Relaxed structures: SrInB2O6

In SrInB2O6, every In atom was replaced by Al, Ga or Tl. Each began in the structure of SrInB2O6, and the atoms and the lattice relaxed within its symmetry.

SrInB2O6 (R-3), relaxed in LDA (VASP):
{"group": "R-3", "cell": {"a": 4.966, "c": 16.883}, "sites": [["B", "6c", 0, 0, 0.2384], ["In", "3b", 0, 0, 0.5], ["O", "18f", 0.0293, 0.7411, 0.241], ["Sr", "3a", 0, 0, 0]]}

SrInB2O6 (R-3), relaxed in OFR2 (VASP):
{"group": "R-3", "cell": {"a": 5.008, "c": 17.212}, "sites": [["B", "6c", 0, 0, 0.2382], ["In", "3b", 0, 0, 0.5], ["O", "18f", 0.03, 0.7409, 0.2409], ["Sr", "3a", 0, 0, 0]]}

SrAlB2O6 (R-3), relaxed in HSE06 (our DFT code):
{"group": "R-3", "cell": {"a": 4.888, "c": 15.88}, "sites": [["Al", "3b", 0, 0, 0.5], ["B", "6c", 0, 0, 0.235], ["O", "18f", 0.0169, 0.467, 0.9049], ["Sr", "3a", 0, 0, 0]]}

SrGaB2O6 (R-3), relaxed in r2SCAN (our DFT code):
{"group": "R-3", "cell": {"a": 4.857, "c": 16.632}, "sites": [["B", "6c", 0, 0, 0.2331], ["Ga", "3b", 0, 0, 0.5], ["O", "18f", 0.0285, 0.6111, 0.9034], ["Sr", "3a", 0, 0, 0]]}

SrGaB2O6 (R-3), relaxed in HSE06 (our DFT code):
{"group": "R-3", "cell": {"a": 4.847, "c": 16.788}, "sites": [["B", "6c", 0, 0, 0.2326], ["Ga", "3b", 0, 0, 0.5], ["O", "18f", 0.0298, 0.6142, 0.9029], ["Sr", "3a", 0, 0, 0]]}

SrTlB2O6 (R-3), relaxed in r2SCAN (our DFT code):
{"group": "R-3", "cell": {"a": 5.065, "c": 17.605}, "sites": [["B", "6c", 0, 0, 0.2391], ["O", "18f", 0.0168, 0.7388, 0.2417], ["Sr", "3a", 0, 0, 0], ["Tl", "3b", 0, 0, 0.5]]}

SrTlB2O6 (R-3), relaxed in LDA (VASP):
{"group": "R-3", "cell": {"a": 5.026, "c": 17.159}, "sites": [["B", "6c", 0, 0, 0.2391], ["O", "18f", 0.0145, 0.736, 0.2419], ["Sr", "3a", 0, 0, 0], ["Tl", "3b", 0, 0, 0.5]]}

SrTlB2O6 (R-3), relaxed in OFR2 (VASP):
{"group": "R-3", "cell": {"a": 5.069, "c": 17.523}, "sites": [["B", "6c", 0, 0, 0.239], ["O", "18f", 0.0145, 0.2792, 0.2419], ["Sr", "3a", 0, 0, 0], ["Tl", "3b", 0, 0, 0.5]]}

SrTlB2O6 (R-3), relaxed in HSE06 (our DFT code):
{"group": "R-3", "cell": {"a": 5.054, "c": 17.648}, "sites": [["B", "6c", 0, 0, 0.2387], ["O", "18f", 0.0179, 0.2784, 0.2413], ["Sr", "3a", 0, 0, 0], ["Tl", "3b", 0, 0, 0.5]]}

SrAlB2O6 (R-3), held on the lattice of SrInB2O6, relaxed in r2SCAN (our DFT code):
{"group": "R-3", "cell": {"a": 5.006, "c": 17.288}, "sites": [["Al", "3b", 0, 0, 0.5], ["B", "6c", 0, 0, 0.2308], ["O", "18f", 0.0181, 0.4898, 0.9011], ["Sr", "3a", 0, 0, 0]]}
